Relaxed structures from a DFT study of Au on Y's site in Y2O3 (Ia-3)

They can include metastable forms and reference structures, such as a clean host or a free molecule. Learned potentials proposed many of the starting structures, and made any amorphous part.

A periodic cell (AuO96Y63, charge -1, atomic moments summing to 0.9 μB), relaxed in r2SCAN:
160
Lattice="-10.6087 -10.6087 0 -10.6087 0 -10.6087 0 -10.6087 -10.6087" pbc="T T T"
O -12.114 -11.981 -20.179
O -14.865 -14.408 -19.84
O -17.295 -16.91 -19.725
Y -13.607 -15.914 -18.571
Y -12.918 -10.608 -18.565
Y -15.909 -13.26 -18.215
Y -10.57 -7.997 -18.229
O -17.296 -14.861 -17.405
O -14.537 -11.643 -17.4
O -9.225 -9.636 -17.384
O -14.823 -17.357 -17.305
O -11.668 -12.116 -17.293
O -16.769 -19.523 -17.132
O -19.712 -17.323 -16.963
O -14.425 -14.523 -16.956
O -12.088 -9.246 -16.955
Y -7.905 -8.346 -15.95
Y -13.264 -18.202 -15.924
Y -15.922 -15.934 -15.93
Y -10.612 -15.914 -15.912
Y -18.558 -13.609 -15.91
Y -13.269 -12.918 -15.906
Y -15.91 -10.607 -15.904
Y -10.591 -10.639 -15.909
Y -10.593 -5.33 -15.917
O -17.415 -17.29 -14.853
O -12.106 -14.535 -14.864
O -14.413 -9.237 -14.867
O -14.373 -19.811 -14.831
O -9.118 -12.01 -14.846
O -11.657 -17.392 -14.537
O -16.953 -14.417 -14.532
O -14.877 -12.101 -14.528
O -9.56 -9.138 -14.529
O -11.645 -6.808 -14.536
O -14.541 -16.941 -14.42
O -19.833 -14.877 -14.422
O -9.234 -14.875 -14.416
O -11.991 -11.668 -14.407
O -6.658 -9.573 -14.386
Y -15.912 -18.557 -13.6
Y -10.613 -13.266 -13.592
Y -18.213 -15.915 -13.262
Y -12.926 -15.908 -13.256
Y -8.287 -10.613 -13.264
Y -2.994 -10.603 -13.257
Y -12.907 -5.309 -13.264
Y -13.607 -10.618 -13.243
Y -10.607 -18.543 -12.925
Y -15.916 -13.256 -12.905
Y -5.296 -13.25 -12.926
Y -10.599 -7.971 -12.92
O -12.002 -20.14 -12.115
O -9.239 -16.932 -12.116
O -14.541 -14.872 -12.085
O -17.301 -11.661 -12.095
O -6.676 -11.653 -12.091
O -11.975 -9.575 -12.099
O -9.225 -6.352 -12.101
O -11.656 -14.419 -11.979
O -20.194 -12.088 -12.001
O -9.559 -12.109 -11.978
O -14.849 -9.131 -11.988
O -4.27 -9.112 -11.973
O -6.339 -6.79 -11.97
O -11.644 -3.814 -11.991
O -6.792 -14.522 -11.654
O -12.093 -6.686 -11.657
O -12.108 -17.282 -11.649
O -17.416 -14.533 -11.647
O -14.412 -12.003 -11.648
O -3.81 -11.981 -11.645
O -9.1 -9.231 -11.647
Y -10.637 -21.181 -10.644
Y -7.936 -18.222 -10.611
Y -10.606 -15.916 -10.602
Y -13.259 -13.605 -10.599
Y -18.582 -12.91 -10.625
Y -7.948 -12.916 -10.604
Y -10.595 -10.61 -10.609
Y -5.303 -10.609 -10.603
Y -13.263 -8.307 -10.604
Y -2.665 -8.287 -10.607
Y -7.952 -7.608 -10.604
Y -15.907 -5.306 -10.607
Y -10.606 -5.307 -10.612
Y -5.311 -5.286 -10.587
Y -13.26 -2.995 -10.612
Y -15.938 -10.601 -10.548
O -17.236 -9.083 -9.779
O -9.115 -14.531 -9.565
O -12.083 -11.993 -9.565
O -6.796 -9.227 -9.558
O -14.408 -6.677 -9.58
O -3.816 -6.674 -9.557
O -9.124 -3.912 -9.561
O -9.576 -17.404 -9.228
O -14.853 -14.418 -9.205
O -16.968 -12.234 -9.231
O -6.345 -12.098 -9.222
O -11.626 -9.112 -9.232
O -1.061 -9.107 -9.236
O -9.559 -6.789 -9.228
O -9.307 -0.987 -9.202
O -11.981 -14.87 -9.102
O -9.221 -11.65 -9.106
O -14.493 -9.583 -9.103
O -3.93 -9.56 -9.107
O -6.683 -6.343 -9.102
O -11.978 -4.254 -9.124
Y -10.598 -13.263 -8.295
Y -15.949 -8.001 -8.315
Y -5.304 -7.953 -8.295
Y -10.618 -2.648 -8.298
Y -8.3 -15.923 -7.958
Y -12.891 -10.609 -7.958
Y -8.303 -5.295 -7.951
Y -7.604 -10.608 -7.95
Y -2.983 -5.31 -7.945
Au -7.969 -0.745 -7.671
Y -10.598 -7.954 -7.609
Y -5.285 -2.647 -7.577
O -14.494 -11.66 -6.802
O -9.221 -9.565 -6.793
O -1.361 -6.373 -6.803
O -11.966 -6.34 -6.809
O -6.684 -4.257 -6.786
O -9.564 -14.43 -6.675
O -11.628 -12.103 -6.671
O -6.34 -9.114 -6.677
O -4.253 -6.804 -6.678
O -9.583 -3.829 -6.683
O -6.795 -11.984 -6.34
O -12.092 -9.223 -6.345
O -9.104 -6.682 -6.343
O -3.798 -3.936 -6.329
O -6.686 -1.393 -6.155
Y -13.249 -12.913 -5.295
Y -10.602 -10.601 -5.298
Y -15.859 -10.526 -5.337
Y -7.947 -8.298 -5.3
Y -2.639 -7.628 -5.305
Y -5.298 -5.312 -5.295
Y -7.971 -3.014 -5.288
O -9.106 -11.984 -4.261
O -6.79 -6.686 -4.261
O -1.479 -3.937 -4.268
O -9.561 -9.105 -3.93
O -6.341 -3.819 -3.922
O -4.234 -1.482 -3.921
O -11.974 -11.65 -3.804
O -6.679 -9.563 -3.804
O -3.915 -6.356 -3.809
Y -10.601 -13.265 -3.005
Y -5.294 -7.962 -2.978
Y -8.299 -10.599 -2.643
Y -7.602 -5.3 -2.648
O -3.916 -4.254 -1.505
O -6.336 -6.763 -1.401
O -9.14 -9.214 -1.067

A periodic cell (AuO96Y63, charge +1, atomic moments summing to 0.9 μB), relaxed in r2SCAN:
160
Lattice="-10.6087 -10.6087 0 -10.6087 0 -10.6087 0 -10.6087 -10.6087" pbc="T T T"
O -12.039 -11.98 -20.167
O -14.86 -14.423 -19.838
O -17.299 -16.946 -19.729
Y -13.616 -15.927 -18.567
Y -12.907 -10.609 -18.565
Y -15.916 -13.265 -18.224
Y -10.607 -7.935 -18.249
O -17.048 -19.936 -17.461
O -9.141 -9.634 -17.508
O -17.298 -14.869 -17.405
O -14.528 -11.658 -17.411
O -14.932 -17.466 -17.292
O -11.659 -12.119 -17.29
O -19.722 -17.324 -16.97
O -14.428 -14.558 -16.956
O -12.039 -9.237 -16.963
Y -13.275 -18.236 -15.917
Y -21.208 -15.916 -15.913
Y -15.93 -15.922 -15.918
Y -10.631 -15.935 -15.909
Y -18.564 -13.603 -15.911
Y -13.274 -12.932 -15.913
Y -10.599 -10.663 -15.918
Y -7.948 -8.329 -15.936
O -14.425 -19.847 -14.869
O -17.425 -17.314 -14.89
O -12.115 -14.543 -14.866
O -9.125 -12.007 -14.862
O -14.409 -9.234 -14.879
O -9.553 -9.116 -14.596
O -11.679 -17.418 -14.535
O -16.957 -14.43 -14.529
O -14.87 -12.106 -14.532
O -6.673 -9.56 -14.472
O -11.645 -6.799 -14.545
O -14.553 -16.962 -14.426
O -19.836 -14.872 -14.416
O -9.257 -14.889 -14.408
O -11.982 -11.65 -14.438
Y -15.916 -18.567 -13.607
Y -10.621 -13.269 -13.597
Y -18.218 -15.913 -13.261
Y -12.945 -15.913 -13.261
Y -13.598 -10.608 -13.269
Y -8.287 -10.618 -13.28
Y -2.989 -10.61 -13.253
Y -12.907 -5.304 -13.26
Y -10.621 -18.558 -12.924
Y -15.916 -13.259 -12.915
Y -5.299 -13.265 -12.915
Y -10.598 -7.956 -12.936
O -11.983 -20.177 -12.083
O -9.257 -16.938 -12.113
O -14.553 -14.864 -12.095
O -6.673 -11.642 -12.116
O -11.978 -9.56 -12.116
O -9.227 -6.346 -12.105
O -11.679 -14.409 -11.986
O -9.558 -12.098 -11.998
O -17.282 -11.657 -12.05
O -14.856 -9.11 -11.989
O -4.262 -9.112 -11.989
O -6.348 -6.788 -11.993
O -11.645 -3.81 -11.976
O -20.161 -12.101 -11.925
O -12.115 -17.284 -11.656
O -6.793 -14.53 -11.653
O -14.425 -11.979 -11.652
O -9.102 -9.228 -11.687
O -12.084 -6.681 -11.657
O -17.425 -14.512 -11.631
O -3.8 -11.983 -11.643
Y -10.599 -21.164 -10.603
Y -7.988 -18.176 -10.631
Y -10.631 -15.891 -10.613
Y -5.304 -15.904 -10.615
Y -13.275 -13.591 -10.604
Y -18.556 -12.888 -10.585
Y -7.953 -12.912 -10.614
Y -15.883 -10.574 -10.613
Y -10.598 -10.606 -10.62
Y -5.303 -10.607 -10.605
Y -13.238 -8.295 -10.614
Y -2.666 -8.286 -10.609
Y -7.956 -7.614 -10.611
Y -10.599 -5.302 -10.608
Y -5.321 -5.296 -10.603
Y -13.248 -2.988 -10.6
O -17.366 -9.151 -9.713
O -9.122 -14.526 -9.57
O -12.096 -11.98 -9.573
O -6.796 -9.229 -9.567
O -14.429 -6.692 -9.57
O -3.819 -6.66 -9.565
O -9.113 -3.893 -9.552
O -9.589 -17.379 -9.238
O -14.932 -14.361 -9.23
O -6.344 -12.102 -9.233
O -11.64 -9.115 -9.236
O -1.05 -9.099 -9.231
O -9.565 -6.794 -9.232
O -12.011 -14.852 -9.114
O -17.047 -11.889 -9.06
O -9.227 -11.646 -9.124
O -14.515 -9.562 -9.121
O -3.919 -9.56 -9.11
O -6.689 -6.349 -9.116
O -11.983 -4.264 -9.097
O -9.141 -0.975 -9.014
Y -15.921 -7.971 -8.354
Y -10.606 -13.253 -8.304
Y -5.308 -7.953 -8.297
Y -10.606 -2.673 -8.272
Y -8.305 -15.901 -7.962
Au -18.309 -10.609 -7.956
Y -12.902 -10.609 -7.957
Y -7.61 -10.609 -7.956
Y -8.304 -5.317 -7.951
Y -3.008 -5.291 -7.954
Y -10.606 -7.965 -7.609
Y -5.312 -2.638 -7.559
O -14.515 -11.656 -6.791
O -9.227 -9.572 -6.789
O -12.011 -6.365 -6.799
O -1.375 -6.344 -6.816
O -6.691 -4.271 -6.792
O -9.565 -14.423 -6.681
O -11.64 -12.103 -6.677
O -6.343 -9.115 -6.679
O -4.251 -6.795 -6.683
O -9.588 -3.839 -6.675
O -6.796 -11.989 -6.346
O -12.096 -9.238 -6.34
O -9.122 -6.692 -6.342
O -3.821 -3.917 -6.343
O -6.757 -1.458 -6.199
Y -13.239 -12.922 -5.299
Y -10.598 -10.612 -5.293
Y -5.303 -10.611 -5.308
Y -7.953 -8.305 -5.299
Y -2.639 -7.62 -5.312
Y -5.304 -5.313 -5.298
Y -7.987 -3.042 -5.282
Y -5.274 -0.035 -5.3
O -6.793 -6.687 -4.26
O -1.475 -3.928 -4.256
O -9.102 -11.989 -4.226
O -9.558 -9.119 -3.915
O -6.351 -3.825 -3.915
O -4.247 -1.499 -3.923
O -11.977 -11.657 -3.796
O -6.673 -9.576 -3.797
O -3.912 -6.351 -3.815
Y -10.599 -13.261 -2.977
Y -5.299 -7.953 -2.998
Y -7.616 -5.304 -2.652
Y -8.287 -10.6 -2.633
O -3.912 -4.258 -1.489
O -6.351 -6.784 -1.388
O -9.125 -9.21 -1.051

A periodic cell (AuO96Y63, charge +3, atomic moments summing to 0.9 μB), relaxed in r2SCAN:
160
Lattice="-10.6087 -10.6087 0 -10.6087 0 -10.6087 0 -10.6087 -10.6087" pbc="T T T"
O -12.017 -11.988 -20.154
O -14.866 -14.428 -19.842
O -17.285 -16.991 -19.736
O -9.612 -11.06 -19.072
Y -13.616 -15.925 -18.558
Y -12.935 -10.609 -18.566
Y -10.719 -7.864 -18.321
Y -15.93 -13.265 -18.234
O -9.601 -10.155 -18.057
O -17.298 -14.893 -17.407
O -14.547 -11.66 -17.415
O -17.092 -19.685 -17.297
O -14.893 -17.444 -17.284
O -11.725 -12.142 -17.252
O -19.765 -17.443 -17.01
O -14.435 -14.556 -16.959
O -12.016 -9.23 -16.978
Y -13.243 -18.223 -15.911
Y -15.906 -15.905 -15.914
Y -18.569 -13.61 -15.914
Y -13.309 -12.959 -15.898
Y -10.611 -5.314 -15.907
Y -10.698 -10.706 -15.845
Y -7.917 -8.23 -15.813
O -14.409 -19.839 -14.862
O -17.417 -17.29 -14.86
O -12.098 -14.545 -14.865
O -9.118 -11.986 -14.892
O -14.401 -9.235 -14.887
O -9.567 -9.132 -14.65
O -11.649 -17.409 -14.532
O -16.956 -14.432 -14.536
O -14.873 -12.097 -14.533
O -11.651 -6.803 -14.545
O -14.537 -16.958 -14.42
O -19.844 -14.883 -14.419
O -9.207 -14.864 -14.426
O -11.992 -11.676 -14.406
O -6.658 -9.548 -14.421
Y -15.885 -18.553 -13.574
Y -10.598 -13.291 -13.592
Y -18.229 -15.913 -13.261
Y -12.923 -15.913 -13.261
Y -13.601 -10.601 -13.273
Y -8.285 -10.624 -13.264
Y -12.913 -5.304 -13.261
Y -2.992 -10.617 -13.25
Y -10.598 -18.535 -12.931
Y -15.885 -13.272 -12.948
Y -5.302 -13.263 -12.909
Y -10.606 -7.954 -12.935
O -11.993 -20.15 -12.116
O -9.207 -16.962 -12.096
O -14.537 -14.868 -12.103
O -17.267 -11.669 -12.101
O -6.676 -11.651 -12.113
O -11.979 -9.558 -12.124
O -9.235 -6.335 -12.103
O -11.649 -14.417 -11.99
O -9.551 -12.104 -12.002
O -14.87 -9.127 -11.988
O -4.264 -9.12 -11.99
O -6.348 -6.785 -11.986
O -11.651 -3.805 -11.978
O -20.176 -12.085 -11.873
O -12.098 -17.281 -11.657
O -17.417 -14.536 -11.662
O -6.783 -14.54 -11.655
O -14.408 -11.987 -11.66
O -9.107 -9.223 -11.702
O -12.079 -6.679 -11.655
O -3.793 -11.982 -11.636
Y -10.698 -21.12 -10.677
Y -18.526 -12.987 -10.71
Y -15.844 -10.612 -10.672
Y -7.968 -18.226 -10.61
Y -10.602 -15.894 -10.626
Y -13.243 -13.603 -10.611
Y -7.95 -12.922 -10.607
Y -10.595 -10.615 -10.619
Y -5.314 -10.606 -10.599
Y -13.227 -8.301 -10.615
Y -2.7 -8.258 -10.625
Y -7.96 -7.607 -10.609
Y -10.611 -5.294 -10.615
Y -5.298 -5.313 -10.608
Y -13.264 -2.996 -10.611
O -9.099 -14.545 -9.558
O -12.089 -11.988 -9.569
O -6.809 -9.221 -9.565
O -14.413 -6.692 -9.566
O -3.826 -6.661 -9.564
O -17.381 -9.302 -9.51
O -9.156 -3.774 -9.512
O -9.573 -17.4 -9.26
O -1.117 -9.075 -9.27
O -14.893 -14.382 -9.239
O -17.092 -12.141 -9.225
O -6.349 -12.101 -9.235
O -11.631 -9.111 -9.24
O -9.559 -6.745 -9.231
O -11.989 -14.874 -9.123
O -9.229 -11.657 -9.124
O -14.522 -9.574 -9.13
O -3.938 -9.557 -9.107
O -6.689 -6.324 -9.116
O -12.004 -4.277 -9.094
Y -10.598 -13.269 -8.298
Y -5.321 -7.952 -8.289
Y -15.861 -7.914 -8.331
Y -10.72 -2.745 -8.201
Y -8.295 -15.932 -7.965
Au -17.404 -10.609 -7.957
Y -12.889 -10.609 -7.957
Y -7.621 -10.608 -7.957
Y -3.007 -5.293 -7.964
Y -8.295 -5.285 -7.948
Y -10.598 -7.948 -7.616
Y -5.252 -2.695 -7.583
O -14.522 -11.643 -6.783
O -9.23 -9.56 -6.79
O -11.989 -6.343 -6.791
O -1.395 -6.332 -6.82
O -6.677 -4.226 -6.786
O -9.559 -14.472 -6.683
O -11.631 -12.106 -6.673
O -6.349 -9.117 -6.679
O -4.257 -6.789 -6.68
O -9.573 -3.817 -6.653
O -9.098 -6.672 -6.355
O -6.772 -1.307 -6.404
O -6.809 -11.996 -6.349
O -12.089 -9.229 -6.345
O -3.805 -3.917 -6.348
Y -13.227 -12.916 -5.299
Y -10.595 -10.602 -5.295
Y -5.315 -10.612 -5.315
Y -7.95 -8.295 -5.307
Y -2.655 -7.613 -5.302
Y -10.602 -5.323 -5.288
Y -5.301 -5.307 -5.294
Y -7.967 -2.992 -5.304
Y -15.845 -10.605 -5.241
O -6.783 -6.677 -4.258
O -1.47 -3.929 -4.259
O -9.107 -11.994 -4.212
O -9.55 -9.114 -3.912
O -6.346 -3.784 -3.937
O -4.261 -1.481 -3.926
O -11.978 -11.659 -3.79
O -6.676 -9.566 -3.801
O -3.915 -6.35 -3.817
Y -10.606 -13.263 -2.979
Y -5.302 -7.954 -3.005
Y -7.596 -5.304 -2.653
Y -8.285 -10.593 -2.65
O -3.916 -4.259 -1.489
O -6.346 -6.824 -1.368
O -9.119 -9.231 -1.022
Y -5.301 -5.302 -0.011

A periodic cell (AuO48Y31), relaxed in r2SCAN:
80
Lattice="0 0 -10.6087 0 10.6087 0 10.6087 0 0" pbc="T T T"
Y 5.269 0.056 -10.558
Y 7.931 2.331 -10.602
Y 5.288 5.328 -10.593
Y 10.588 5.299 -10.608
O 3.968 1.544 -9.767
O 6.795 3.961 -9.573
O 1.454 6.713 -9.554
O 9.127 9.243 -9.57
O 9.557 1.515 -9.244
O 1.03 3.824 -9.23
O 6.321 6.862 -9.213
O 1.312 9.709 -9.204
O 6.704 1.036 -9.092
O 3.909 4.324 -9.109
O 9.222 6.374 -9.107
O 4 9.033 -9.037
Y 5.265 2.637 -8.307
Y 10.58 7.956 -8.289
Y 8.321 0.002 -7.955
Y 2.296 5.309 -7.96
Y 7.614 5.305 -7.951
Au 2.674 9.977 -7.773
Y 0.034 2.619 -7.636
Y 5.327 7.944 -7.544
O 1.5 0.728 -6.787
O 9.273 4.231 -6.846
O 3.91 6.374 -6.771
O 6.705 9.567 -6.793
O 6.408 3.864 -6.691
O 1.028 6.777 -6.679
O 9.555 9.093 -6.667
O 4.46 1.723 -6.51
O 1.508 3.844 -6.371
O 9.187 1.371 -6.349
O 6.79 6.686 -6.327
O 3.86 9.31 -6.221
Y 5.366 0.104 -5.329
Y 2.729 2.268 -5.317
Y 7.967 2.999 -5.322
Y 0.005 5.274 -5.314
Y 5.296 5.274 -5.307
Y 2.631 7.602 -5.278
Y 7.947 8.297 -5.281
Y 0.002 10.558 -5.263
O 9.121 6.663 -4.272
O 6.852 1.405 -4.222
O 3.801 3.921 -4.244
O 1.492 9.205 -4.219
O 1.044 1.481 -3.953
O 9.555 3.819 -3.944
O 4.256 6.802 -3.924
O 6.346 9.134 -3.917
O 3.951 1.037 -3.763
O 6.679 4.263 -3.814
O 1.375 6.334 -3.829
O 9.224 9.538 -3.782
Y 5.309 2.664 -2.97
Y 10.597 7.932 -2.992
Y 2.997 5.307 -2.653
Y 8.284 5.309 -2.655
Y 2.315 0.013 -2.646
Y 7.596 10.606 -2.63
Y 0.001 2.674 -2.336
Y 5.295 7.98 -2.302
O 9.206 1.085 -1.517
O 1.357 4.293 -1.509
O 6.671 6.366 -1.49
O 6.333 1.479 -1.352
O 4.271 3.862 -1.387
O 9.551 6.797 -1.374
O 1.007 9.122 -1.38
O 3.907 9.559 -1.426
O 1.469 1.405 -1.08
O 9.104 3.936 -1.054
O 3.788 6.708 -1.04
O 6.779 9.234 -1.021
Y 10.559 0.059 -0.065
Y 2.666 3.012 -0.009
Y 7.947 7.629 -0.002
Y 2.585 8.285 -0.048

A periodic cell (AuO48Y31, charge -2), relaxed in r2SCAN:
80
Lattice="0 0 -10.6087 0 10.6087 0 10.6087 0 0" pbc="T T T"
Y -0.001 0.001 -10.597
Y 5.294 5.314 -10.585
Y 7.935 7.594 -10.597
Y 2.679 8.286 -10.577
Y 5.334 10.534 -10.581
O 4.028 1.57 -9.77
O 6.8 3.916 -9.57
O 1.482 6.664 -9.571
O 9.083 9.215 -9.571
O 4.452 8.864 -9.401
O 9.557 1.492 -9.241
O 1.022 3.83 -9.241
O 6.388 6.743 -9.208
O 6.707 1.022 -9.105
O 3.912 4.286 -9.108
O 9.228 6.318 -9.124
Au 2.603 0.331 -9.03
O 1.245 9.452 -9.039
Y 5.315 2.64 -8.274
Y 10.57 7.909 -8.263
Y 2.296 5.302 -7.951
Y 8.312 10.599 -7.951
Y 7.608 5.301 -7.944
Y 0.025 2.625 -7.612
Y 5.268 7.992 -7.579
O 9.25 4.266 -6.785
O 3.911 6.303 -6.796
O 6.715 9.573 -6.807
O 1.29 1.126 -6.702
O 6.396 3.85 -6.687
O 1.026 6.781 -6.668
O 9.555 9.092 -6.668
O 4.434 1.693 -6.543
O 9.08 1.372 -6.348
O 1.51 3.944 -6.342
O 6.796 6.683 -6.327
O 3.988 9.073 -6.127
Y 5.269 0.015 -5.368
Y 2.666 2.253 -5.37
Y 0.034 0.001 -5.332
Y 7.953 2.993 -5.307
Y 0.011 5.287 -5.294
Y 5.288 5.282 -5.312
Y 2.671 7.617 -5.303
Y 7.939 8.308 -5.291
O 3.799 3.916 -4.253
O 9.114 6.678 -4.257
O 6.816 1.388 -4.238
O 1.482 9.214 -4.244
O 1.026 1.473 -3.901
O 9.556 3.808 -3.922
O 4.267 6.76 -3.911
O 6.365 9.115 -3.911
O 3.917 1.029 -3.79
O 6.675 4.258 -3.806
O 1.367 6.338 -3.788
O 9.233 9.558 -3.798
Y 5.289 2.629 -3.001
Y 10.607 7.963 -2.992
Y 2.303 -0.001 -2.653
Y 3.004 5.295 -2.665
Y 8.289 5.301 -2.656
Y 7.604 10.604 -2.666
Y 10.598 2.636 -2.314
Y 5.296 7.956 -2.323
O 9.229 1.03 -1.484
O 1.358 4.274 -1.509
O 6.669 6.337 -1.495
O 3.932 9.554 -1.519
O 6.353 1.474 -1.38
O 4.262 3.828 -1.386
O 9.55 6.796 -1.379
O 1.038 9.12 -1.361
O 1.474 1.414 -1.087
O 6.819 9.208 -1.063
O 9.097 3.922 -1.047
O 3.79 6.671 -1.049
Y 7.937 2.293 0
Y 2.624 3.043 -0.021
Y 10.596 5.306 -0.007

A periodic cell (AuO48Y31, charge -2), relaxed in r2SCAN:
80
Lattice="0 0 -10.6087 0 10.6087 0 10.6087 0 0" pbc="T T T"
Y 7.939 2.284 -10.599
Y 2.686 2.969 -10.597
Y 5.322 5.286 -10.585
Y 7.95 7.593 -10.601
Y 5.278 10.562 -10.543
O 3.985 1.493 -9.771
O 6.803 3.897 -9.563
O 1.516 6.609 -9.593
O 9.113 9.213 -9.558
O 4.411 8.873 -9.41
O 1.352 9.299 -9.378
O 9.565 1.513 -9.243
O 1.044 3.797 -9.22
O 6.397 6.747 -9.216
O 6.717 1.004 -9.097
O 3.93 4.274 -9.105
O 9.252 6.31 -9.118
Y 5.261 2.575 -8.302
Y 10.6 7.894 -8.306
Y 2.326 5.298 -7.953
Y 7.595 5.297 -7.953
Au 1.621 10.604 -7.953
Y 8.336 10.602 -7.953
Y 10.601 2.702 -7.6
Y 5.263 8.019 -7.605
O 9.252 4.285 -6.787
O 3.931 6.32 -6.801
O 6.717 9.591 -6.81
O 6.397 3.847 -6.691
O 1.044 6.799 -6.686
O 9.566 9.084 -6.663
O 1.353 1.299 -6.527
O 4.41 1.721 -6.497
O 9.114 1.383 -6.348
O 1.517 3.987 -6.313
O 6.804 6.698 -6.344
O 3.986 9.101 -6.137
Y 5.277 0.032 -5.364
Y 10.599 0.006 -5.253
Y 7.951 3.002 -5.306
Y 0.021 5.316 -5.293
Y 5.322 5.309 -5.321
Y 2.685 7.625 -5.309
Y 7.939 8.31 -5.308
Y 2.74 2.362 -5.244
O 9.11 6.683 -4.258
O 1.481 9.232 -4.274
O 6.837 1.394 -4.24
O 3.86 3.963 -4.217
O 1.047 1.481 -3.856
O 9.583 3.808 -3.924
O 4.282 6.779 -3.919
O 6.373 9.124 -3.922
O 3.946 1.063 -3.754
O 6.708 4.27 -3.809
O 1.384 6.344 -3.789
O 9.236 9.57 -3.798
Y 5.342 2.644 -2.97
Y 0.006 7.954 -3.005
Y 3.022 5.298 -2.648
Y 8.321 5.297 -2.649
Y 2.32 10.601 -2.649
Y 7.596 10.602 -2.65
Y 0.005 2.64 -2.292
Y 5.34 7.951 -2.328
O 9.235 1.024 -1.499
O 1.383 4.25 -1.509
O 6.707 6.325 -1.489
O 3.946 9.532 -1.544
O 6.373 1.47 -1.376
O 4.283 3.816 -1.378
O 9.582 6.787 -1.373
O 1.047 9.114 -1.442
O 3.859 6.632 -1.078
O 6.837 9.2 -1.061
O 1.481 1.363 -1.026
O 9.11 3.912 -1.038
Y 2.74 8.235 -0.053
Y 0.021 5.279 -0.005
Y 10.599 10.589 -0.044

A periodic cell (AuO48Y31, charge +3, net moment 1 μB), relaxed in HSE06:
80
Lattice="0 0 -10.6087 0 10.6087 0 10.6087 0 0" pbc="T T T"
O 6.783 3.934 -9.562
O 3.846 1.309 -9.494
O 1.464 6.828 -9.505
O 9.215 9.224 -9.544
O 9.515 1.537 -9.281
O 1.047 3.876 -9.256
O 6.334 6.822 -9.237
O 4.119 9.093 -9.225
O 6.691 1.043 -9.128
O 3.921 4.246 -9.131
O 9.21 6.331 -9.1
O 1.001 10.175 -8.443
Y 5.341 2.7 -8.321
Y 10.505 7.848 -8.201
Au 3.828 0 -7.956
Y 8.315 0.001 -7.955
Y 2.314 5.305 -7.956
Y 7.587 5.303 -7.957
Y 10.501 2.761 -7.713
Y 5.338 7.907 -7.589
O 1.009 0.436 -7.468
O 9.211 4.279 -6.809
O 3.921 6.361 -6.78
O 6.691 9.563 -6.786
O 4.119 1.516 -6.686
O 6.332 3.789 -6.674
O 1.046 6.733 -6.655
O 9.514 9.07 -6.632
O 9.219 1.384 -6.366
O 1.463 3.779 -6.409
O 6.785 6.675 -6.352
O 3.847 9.3 -6.417
Y 7.972 2.995 -5.3
Y 0.006 5.277 -5.277
Y 5.319 5.313 -5.29
Y 2.636 7.607 -5.304
Y 7.941 8.262 -5.281
Y 5.366 0.001 -5.249
Y 2.706 2.386 -5.199
Y 10.526 10.514 -5.221
O 6.823 1.376 -4.265
O 3.822 3.932 -4.247
O 9.151 6.671 -4.25
O 1.496 9.222 -4.232
O 1.065 1.472 -4.025
O 9.569 3.804 -3.931
O 4.259 6.81 -3.937
O 6.347 9.135 -3.921
O 3.957 1.066 -3.801
O 6.696 4.257 -3.818
O 1.401 6.345 -3.817
O 9.235 9.54 -3.781
Y 5.338 2.67 -2.974
Y 0.011 7.925 -2.97
Y 2.337 0.002 -2.651
Y 7.617 -0.001 -2.651
Y 3.011 5.303 -2.652
Y 8.306 5.305 -2.652
Y 0.014 2.685 -2.333
Y 5.34 7.938 -2.33
O 9.235 1.069 -1.522
O 1.4 4.267 -1.483
O 6.695 6.351 -1.484
O 3.956 9.541 -1.503
O 6.348 1.475 -1.383
O 4.26 3.8 -1.365
O 9.571 6.803 -1.372
O 1.067 9.135 -1.279
O 1.494 1.387 -1.069
O 9.15 3.936 -1.055
O 3.82 6.677 -1.057
O 6.822 9.233 -1.036
Y 5.363 0.001 -0.056
Y 10.526 0.091 -0.083
Y 2.706 8.224 -0.102
Y 7.941 2.347 -0.02
Y 2.637 3.001 0
Y 0.002 5.331 -0.023
Y 5.318 5.297 -0.012
Y 7.973 7.613 -0.006

A periodic cell (AuO48Y31, charge +2), relaxed in HSE06:
80
Lattice="0 0 -10.6087 0 10.6087 0 10.6087 0 0" pbc="T T T"
Y 0.033 0.07 -10.605
Y 7.963 7.638 -10.597
Y 2.67 8.329 -10.601
O 6.78 3.939 -9.562
O 1.488 6.734 -9.555
O 9.216 9.249 -9.556
O 3.55 1.315 -9.463
O 9.56 1.502 -9.232
O 1.017 3.861 -9.242
O 6.291 6.852 -9.227
O 6.667 1.068 -9.136
O 3.911 4.234 -9.131
O 9.212 6.381 -9.096
O 4.26 9.359 -9.065
O 1.611 9.648 -8.984
Y 5.309 2.673 -8.333
Y 0.019 7.945 -8.27
Au 3.077 0.001 -7.959
Y 8.316 0 -7.959
Y 2.3 5.305 -7.959
Y 7.608 5.305 -7.96
Y 0.018 2.665 -7.648
Y 5.307 7.936 -7.585
O 1.611 0.964 -6.934
O 4.261 1.251 -6.853
O 9.211 4.228 -6.82
O 3.911 6.374 -6.786
O 6.667 9.541 -6.782
O 6.291 3.758 -6.691
O 1.016 6.748 -6.676
O 9.56 9.106 -6.686
O 3.55 9.294 -6.455
O 9.216 1.359 -6.362
O 1.489 3.875 -6.363
O 6.78 6.671 -6.357
Y 2.67 2.28 -5.316
Y 7.963 2.97 -5.321
Y 5.294 5.301 -5.298
Y 10.589 5.273 -5.298
Y 2.584 7.575 -5.294
Y 7.971 8.278 -5.3
Y 0.034 10.538 -5.313
Y 5.334 10.561 -5.275
O 6.781 1.345 -4.295
O 3.808 3.904 -4.28
O 9.123 6.677 -4.251
O 1.492 9.204 -4.207
O 1.066 1.487 -4
O 3.938 1.03 -3.863
O 9.538 3.796 -3.94
O 4.241 6.806 -3.929
O 6.352 9.104 -3.92
O 6.679 4.243 -3.83
O 1.364 6.332 -3.816
O 9.249 9.569 -3.83
Y 5.302 2.658 -3.01
Y 10.604 7.943 -2.969
Y 2.322 0.001 -2.655
Y 7.63 -0.001 -2.655
Y 2.993 5.303 -2.654
Y 8.284 5.305 -2.654
Y 10.604 2.667 -2.34
Y 5.302 7.951 -2.299
O 9.249 1.04 -1.479
O 1.363 4.278 -1.493
O 6.678 6.366 -1.478
O 6.353 1.506 -1.389
O 4.242 3.804 -1.38
O 9.538 6.812 -1.369
O 3.937 9.578 -1.446
O 1.067 9.121 -1.31
O 1.491 1.405 -1.101
O 9.122 3.931 -1.058
O 3.807 6.705 -1.029
O 6.78 9.264 -1.014
Y 5.333 0.049 -0.035
Y 7.971 2.331 -0.008
Y 2.584 3.035 -0.016
Y 5.293 5.308 -0.011
Y 10.588 5.335 -0.011
